Relaxed structures: HgP2

In HgP2, every Hg atom was replaced by Zn or Cd. Each began in the structure of HgP2, and the atoms and the lattice relaxed within its symmetry.

HgP2 (P-3m1), relaxed in rVV10 (VASP):
{"group": "P-3m1", "cell": {"a": 3.329, "c": 7.559}, "sites": [["Hg", "1a", 0, 0, 0], ["P", "2d", "1/3", "2/3", 0.4185]]}

HgP2 (P-3m1), relaxed in LDA (Quantum ESPRESSO) (doubtful: it relaxed to a cell whose proportions differ from the given one's by over 8%):
{"group": "P-3m1", "cell": {"a": 3.221, "c": 6.739}, "sites": [["Hg", "1a", 0, 0, 0], ["P", "2d", "1/3", "2/3", 0.408]]}

ZnP2 (P-3m1), relaxed in rVV10 (VASP):
{"group": "P-3m1", "cell": {"a": 3.469, "c": 4.871}, "sites": [["P", "2d", "1/3", "2/3", 0.3673], ["Zn", "1a", 0, 0, 0]]}

ZnP2 (P-3m1), relaxed in LDA (Quantum ESPRESSO):
{"group": "P-3m1", "cell": {"a": 3.331, "c": 4.677}, "sites": [["P", "2d", "1/3", "2/3", 0.3585], ["Zn", "1a", 0, 0, 0]]}

CdP2 (P-3m1), unstable to distortion according to a learned potential, relaxed in r2SCAN+rVV10 (our DFT code) (doubtful):
{"group": "P-3m1", "cell": {"a": 3.19, "c": 7.378}, "sites": [["Cd", "1a", 0, 0, 0], ["P", "2d", "1/3", "2/3", 0.4151]]}

CdP2 (P-3m1), unstable to distortion according to a learned potential, relaxed in rVV10 (VASP):
{"group": "P-3m1", "cell": {"a": 3.273, "c": 7.488}, "sites": [["Cd", "1a", 0, 0, 0], ["P", "2d", "1/3", "2/3", 0.4166]]}

CdP2 (P-3m1), unstable to distortion according to a learned potential, relaxed in LDA (CP2K) (doubtful: it relaxed to a cell whose proportions differ from the given one's by over 8%):
{"group": "P-3m1", "cell": {"a": 3.19, "c": 6.671}, "sites": [["Cd", "1a", 0, 0, 0], ["P", "2d", "1/3", "2/3", 0.4059]]}

ZnP2 (P-3m1), held on the lattice of HgP2, relaxed in r2SCAN+rVV10 (our DFT code):
{"group": "P-3m1", "cell": {"a": 3.263, "c": 7.433}, "sites": [["P", "2d", "1/3", "2/3", 0.417], ["Zn", "1a", 0, 0, 0]]}

ZnP2 (P-3m1), held on the lattice of HgP2, relaxed in rVV10 (VASP):
{"group": "P-3m1", "cell": {"a": 3.329, "c": 7.558}, "sites": [["P", "2d", "1/3", "2/3", 0.4181], ["Zn", "1a", 0, 0, 0]]}

ZnP2 (P-3m1), held on the lattice of HgP2, relaxed in LDA (CP2K) (doubtful: it relaxed to a cell whose proportions differ from the given one's by over 8%):
{"group": "P-3m1", "cell": {"a": 3.231, "c": 6.741}, "sites": [["P", "2d", "1/3", "2/3", 0.4073], ["Zn", "1a", 0, 0, 0]]}
